Relaxed structures: CaLa2VO6

In CaLa2VO6, every V atom was replaced by Ti or Cr. Each began in the structure of CaLa2VO6, and the atoms and the lattice relaxed within its symmetry.

CaLa2VO6 (R-3), spin-polarized, relaxed in r2SCAN (our DFT code):
{"group": "R-3", "cell": {"a": 5.837, "c": 13.496}, "sites": [["Ca", "3a", 0, 0, 0], ["La", "6c", 0, 0, 0.2592], ["O", "18f", 0.0364, 0.4235, 0.2478], ["V", "3b", 0, 0, 0.5]]}

CaLa2VO6 (R-3), spin-polarized, relaxed in LC-ωPBE (VASP):
{"group": "R-3", "cell": {"a": 5.818, "c": 13.48}, "sites": [["Ca", "3a", 0, 0, 0], ["La", "6c", 0, 0, 0.2594], ["O", "18f", 0.0379, 0.424, 0.2478], ["V", "3b", 0, 0, 0.5]]}

CaLa2TiO6 (R-3), relaxed in LC-ωPBE (VASP):
{"group": "R-3", "cell": {"a": 5.835, "c": 13.711}, "sites": [["Ca", "3a", 0, 0, 0], ["La", "6c", 0, 0, 0.2604], ["O", "18f", 0.039, 0.4219, 0.2495], ["Ti", "3b", 0, 0, 0.5]]}
